Relaxed structures: CuAlSe2

In CuAlSe2, a fraction x of the Cu atoms was replaced by Au. Every composition used one cell of 8 atoms with 2 of these sites, and the atoms and the lattice relaxed.

CuAlSe2 (I-42d), relaxed in HSE06 (VASP):
{"group": "I-42d", "cell": {"a": 5.622, "c": 11.024}, "sites": [["Al", "4b", 0, 0, 0.5], ["Cu", "4a", 0, 0, 0], ["Se", "8d", 0.243, 0.75, 0.625]]}

CuAlSe2 (I-42d), relaxed in SCAN (GPAW):
{"group": "I-42d", "cell": {"a": 5.586, "c": 11.034}, "sites": [["Al", "4b", 0, 0, 0.5], ["Cu", "4a", 0, 0, 0], ["Se", "8d", 0.2475, 0.75, 0.625]]}

CuAlSe2 (I-42d), relaxed in CAM-B3LYP (VASP):
{"group": "I-42d", "cell": {"a": 5.661, "c": 11.073}, "sites": [["Al", "4b", 0, 0, 0.5], ["Cu", "4a", 0, 0, 0], ["Se", "8d", 0.2389, 0.75, 0.625]]}

CuAlSe2 (I-42d), relaxed in WC (SIESTA):
{"group": "I-42d", "cell": {"a": 5.609, "c": 11.117}, "sites": [["Al", "4b", 0, 0, 0.5], ["Cu", "4a", 0, 0, 0], ["Se", "8d", 0.25, 0.75, 0.125]]}

CuAuAl2Se4 (I-4), relaxed in PBEsol (VASP):
{"group": "I-4", "cell": {"a": 5.686, "c": 11.157}, "sites": [["Al", "2b", 0, 0, 0.5], ["Al", "2d", 0, 0.5, 0.75], ["Au", "2c", 0, 0.5, 0.25], ["Cu", "2a", 0, 0, 0], ["Se", "8g", 0.2363, 0.2613, 0.8813]]}

CuAuAl2Se4 (I-4), relaxed in SCAN (GPAW):
{"group": "I-4", "cell": {"a": 5.709, "c": 11.137}, "sites": [["Al", "2b", 0, 0, 0.5], ["Al", "2d", 0, 0.5, 0.75], ["Au", "2c", 0, 0.5, 0.25], ["Cu", "2a", 0, 0, 0], ["Se", "8g", 0.2345, 0.737, 0.619]]}

CuAuAl2Se4 (I-4), relaxed in CAM-B3LYP (VASP):
{"group": "I-4", "cell": {"a": 5.786, "c": 11.15}, "sites": [["Al", "2b", 0, 0, 0.5], ["Al", "2d", 0, 0.5, 0.75], ["Au", "2c", 0, 0.5, 0.25], ["Cu", "2a", 0, 0, 0], ["Se", "8g", 0.2262, 0.7385, 0.6195]]}

CuAuAl2Se4 (I-4), relaxed in WC (SIESTA):
{"group": "I-4", "cell": {"a": 5.748, "c": 11.201}, "sites": [["Al", "2b", 0, 0, 0.5], ["Al", "2d", 0, 0.5, 0.75], ["Au", "2c", 0, 0.5, 0.25], ["Cu", "2a", 0, 0, 0], ["Se", "8g", 0.2356, 0.7358, 0.6183]]}

AuAlSe2 (I-42d), unstable to distortion according to a learned potential, relaxed in SCAN (GPAW):
{"group": "I-42d", "cell": {"a": 5.854, "c": 11.179}, "sites": [["Al", "4b", 0, 0, 0.5], ["Au", "4a", 0, 0, 0], ["Se", "8d", 0.2217, 0.75, 0.625]]}

AuAlSe2 (I-42d), unstable to distortion according to a learned potential, relaxed in CAM-B3LYP (VASP):
{"group": "I-42d", "cell": {"a": 5.923, "c": 11.197}, "sites": [["Al", "4b", 0, 0, 0.5], ["Au", "4a", 0, 0, 0], ["Se", "8d", 0.214, 0.75, 0.625]]}
